Triclinic C7H6BrN3O4S2 from first principles

C7H6BrN3O4S2 was modelled from C7H6ClN3O4S2 (P1) by replacing Cl by Br. The last r2SCAN+D3(BJ) run on this cell left a force of 0.08 eV/Å, so it isn't at rest in the electronic state that this run found.

Method
Structure relaxed by r2SCAN+D3(BJ) in our DFT code. Also run on that structure: the hybrid HSE06+D3(BJ) (VASP).

Computing times, on virtual CPUs of a shared AMD EPYC server
Method | k-points | One run
r2SCAN+D3(BJ) (our DFT code) | 5×4×3 | 2.2 min on 1 CPU
r2SCAN+D3(BJ)-ATM (our DFT code) | 5×4×3 | 1.8 min on 2 CPUs
TASK (VASP) | 5×4×3 | not given
DSH (VASP) | 3×2×2 | not given
HSE06+D3(BJ) (VASP) | 3×2×2 | not given
HSE06+BSE (VASP) | 5×4×3 | not given
One run is the wall time to compute the 23-atom cell from scratch, at fixed geometry with those k-points, plus any analysis of its bands, orbitals and charges, which differs between methods. One run of DSH (VASP) leaves out the run for its permittivity. The time of a method with +BSE in its name includes its semilocal bands and screening, but not the run whose gap it borrows.

The formation energy's elemental references include the Br2 molecule, diamond-cubic C and the S8 molecule.

Properties
Property | r2SCAN+D3(BJ) | HSE06+D3(BJ)
Band gap (eV) | 3.67 | 4.47
Formation energy (eV/atom) | −0.348 | n/a
Volume per atom (Å³) | 11.36 | n/a
Bulk modulus (GPa) | 19 | n/a

In r2SCAN+D3(BJ) the gap is indirect; the valence edge is mainly C p and N p; the conduction edge is mainly C p. The hybrid DSH in the program VASP disagrees on the band gap, giving 6.06 eV. Excitons were added by the Bethe-Salpeter equation (HSE06+BSE, in VASP), on PBEsol bands moved rigidly to the gap of HSE06+D3(BJ). In tests, such excitons' binding energies lay up to 35% above those of published calculations. The ions are held still. In a polar crystal their screening weakens the real binding, at times severalfold if it is well under 1 eV. The equation's k-mesh and limited bands can put its refractive index 5% off, or 10% near the absorption edge. HSE06's gap is often 1 to 3 eV too narrow in a wide-gap crystal, and about 1 eV in a thin film, which puts the excitons too low by as much, and an index up to 15% too high. In HSE06+BSE, the lowest direct exciton's binding energy is 1.45 eV, the lowest bright exciton's energy is 3.23 eV and the mean refractive index at 589 nm is 1.98. The binding energy counts from the smallest direct gap, and that exciton is dark or weak.

Stability
At 0 K, rVV10 in our DFT code finds no imaginary vibration at the zone centre.

Structure
The crystal is triclinic (P1). Its primitive cell in extended XYZ format, in Å:
23
Lattice="0.7638 -4.7796 0.0148 6.421 0.0621 0.0632 2.5266 -0.4816 8.5231" pbc="T T T"
H 4.848 -2.809 2.98
H 5.437 -1.119 4.354
H 1.995 -4.683 2.764
H 7.08 -1.426 2.5
H 7.852 -2.218 7.893
H 6.177 -4.547 6.325
C 4.204 -2.623 3.833
C 3.98 -1.288 5.817
C 2.858 -1.996 6.256
C 8.718 -1.665 7.558
C 2.822 -0.728 8.3
C 4.706 -4.79 7.865
C 5.285 -5.07 6.643
N 3.185 -3.408 4.013
N 4.574 -1.592 4.609
N 6.855 -0.436 2.58
O 8.264 -4.303 5.945
O 7.359 -2.455 4.629
O 4.72 -0.698 1.393
O 6.537 -3.246 1.59
S 2.088 -3.134 5.181
S 6.667 -4.667 1.403
Br 3.003 -2.946 0.356